Relaxed structures: MnCu4Hg5

Biaxial strain was applied to MnCu4Hg5 in the (001) plane. Positive strain is tensile. The atoms and the rest of the lattice relaxed, so that the only stress is the imposed one.

MnCu4Hg5 (P4/mmm), spin-polarized, relaxed in r2SCAN (VASP):
{"group": "P4/mmm", "cell": {"a": 3.139, "c": 16.966}, "sites": [["Cu", "2g", 0, 0, 0.2074], ["Cu", "2g", 0, 0, 0.4024], ["Hg", "1d", 0.5, 0.5, 0.5], ["Hg", "2h", 0.5, 0.5, 0.109], ["Hg", "2h", 0.5, 0.5, 0.3044], ["Mn", "1a", 0, 0, 0]]}

MnCu4Hg5 (P4/mmm), spin-polarized, relaxed in PBEsol (VASP):
{"group": "P4/mmm", "cell": {"a": 3.109, "c": 16.664}, "sites": [["Cu", "2g", 0, 0, 0.2044], ["Cu", "2g", 0, 0, 0.4015], ["Hg", "1d", 0.5, 0.5, 0.5], ["Hg", "2h", 0.5, 0.5, 0.1059], ["Hg", "2h", 0.5, 0.5, 0.3027], ["Mn", "1a", 0, 0, 0]]}

MnCu4Hg5 (P4/mmm), -2.4% biaxial strain in the (001) plane, spin-polarized, relaxed in r2SCAN (VASP):
{"group": "P4/mmm", "cell": {"a": 3.064, "c": 17.602}, "sites": [["Cu", "2g", 0, 0, 0.2071], ["Cu", "2g", 0, 0, 0.4023], ["Hg", "1d", 0.5, 0.5, 0.5], ["Hg", "2h", 0.5, 0.5, 0.1088], ["Hg", "2h", 0.5, 0.5, 0.3045], ["Mn", "1a", 0, 0, 0]]}

MnCu4Hg5 (P4/mmm), -2.4% biaxial strain in the (001) plane, spin-polarized, relaxed in PBEsol (VASP):
{"group": "P4/mmm", "cell": {"a": 3.035, "c": 17.34}, "sites": [["Cu", "2g", 0, 0, 0.2041], ["Cu", "2g", 0, 0, 0.4014], ["Hg", "1d", 0.5, 0.5, 0.5], ["Hg", "2h", 0.5, 0.5, 0.1055], ["Hg", "2h", 0.5, 0.5, 0.3026], ["Mn", "1a", 0, 0, 0]]}

MnCu4Hg5 (P4/mmm), -1.2% biaxial strain in the (001) plane, spin-polarized, relaxed in r2SCAN (VASP):
{"group": "P4/mmm", "cell": {"a": 3.102, "c": 17.218}, "sites": [["Cu", "2g", 0, 0, 0.2068], ["Cu", "2g", 0, 0, 0.4021], ["Hg", "1d", 0.5, 0.5, 0.5], ["Hg", "2h", 0.5, 0.5, 0.1087], ["Hg", "2h", 0.5, 0.5, 0.3041], ["Mn", "1a", 0, 0, 0]]}

MnCu4Hg5 (P4/mmm), -1.2% biaxial strain in the (001) plane, spin-polarized, relaxed in PBEsol (VASP):
{"group": "P4/mmm", "cell": {"a": 3.072, "c": 17.001}, "sites": [["Cu", "2g", 0, 0, 0.2043], ["Cu", "2g", 0, 0, 0.4015], ["Hg", "1d", 0.5, 0.5, 0.5], ["Hg", "2h", 0.5, 0.5, 0.1058], ["Hg", "2h", 0.5, 0.5, 0.3027], ["Mn", "1a", 0, 0, 0]]}

MnCu4Hg5 (P4/mmm), +1.2% biaxial strain in the (001) plane, spin-polarized, relaxed in r2SCAN (VASP):
{"group": "P4/mmm", "cell": {"a": 3.177, "c": 16.617}, "sites": [["Cu", "2g", 0, 0, 0.2081], ["Cu", "2g", 0, 0, 0.4026], ["Hg", "1d", 0.5, 0.5, 0.5], ["Hg", "2h", 0.5, 0.5, 0.1094], ["Hg", "2h", 0.5, 0.5, 0.3048], ["Mn", "1a", 0, 0, 0]]}

MnCu4Hg5 (P4/mmm), +1.2% biaxial strain in the (001) plane, spin-polarized, relaxed in PBEsol (VASP):
{"group": "P4/mmm", "cell": {"a": 3.146, "c": 16.312}, "sites": [["Cu", "2g", 0, 0, 0.2046], ["Cu", "2g", 0, 0, 0.4017], ["Hg", "1d", 0.5, 0.5, 0.5], ["Hg", "2h", 0.5, 0.5, 0.106], ["Hg", "2h", 0.5, 0.5, 0.303], ["Mn", "1a", 0, 0, 0]]}

MnCu4Hg5 (P4/mmm), +2.4% biaxial strain in the (001) plane, spin-polarized, relaxed in r2SCAN (VASP):
{"group": "P4/mmm", "cell": {"a": 3.215, "c": 16.274}, "sites": [["Cu", "2g", 0, 0, 0.2083], ["Cu", "2g", 0, 0, 0.4027], ["Hg", "1d", 0.5, 0.5, 0.5], ["Hg", "2h", 0.5, 0.5, 0.1096], ["Hg", "2h", 0.5, 0.5, 0.305], ["Mn", "1a", 0, 0, 0]]}

MnCu4Hg5 (P4/mmm), +2.4% biaxial strain in the (001) plane, spin-polarized, relaxed in PBEsol (VASP):
{"group": "P4/mmm", "cell": {"a": 3.184, "c": 15.949}, "sites": [["Cu", "2g", 0, 0, 0.2046], ["Cu", "2g", 0, 0, 0.402], ["Hg", "1d", 0.5, 0.5, 0.5], ["Hg", "2h", 0.5, 0.5, 0.106], ["Hg", "2h", 0.5, 0.5, 0.3032], ["Mn", "1a", 0, 0, 0]]}

MnCu4Hg5 (P4/mmm), +2.4% biaxial strain in the (001) plane, other dimensions held, spin-polarized, relaxed in r2SCAN (VASP):
{"group": "P4/mmm", "cell": {"a": 3.215, "c": 16.964}, "sites": [["Cu", "2g", 0, 0, 0.2082], ["Cu", "2g", 0, 0, 0.4029], ["Hg", "1d", 0.5, 0.5, 0.5], ["Hg", "2h", 0.5, 0.5, 0.1099], ["Hg", "2h", 0.5, 0.5, 0.3049], ["Mn", "1a", 0, 0, 0]]}

MnCu4Hg5 (P4/mmm), +2.4% biaxial strain in the (001) plane, other dimensions held, spin-polarized, relaxed in PBEsol (VASP):
{"group": "P4/mmm", "cell": {"a": 3.184, "c": 16.665}, "sites": [["Cu", "2g", 0, 0, 0.2053], ["Cu", "2g", 0, 0, 0.4019], ["Hg", "1d", 0.5, 0.5, 0.5], ["Hg", "2h", 0.5, 0.5, 0.1067], ["Hg", "2h", 0.5, 0.5, 0.3033], ["Mn", "1a", 0, 0, 0]]}
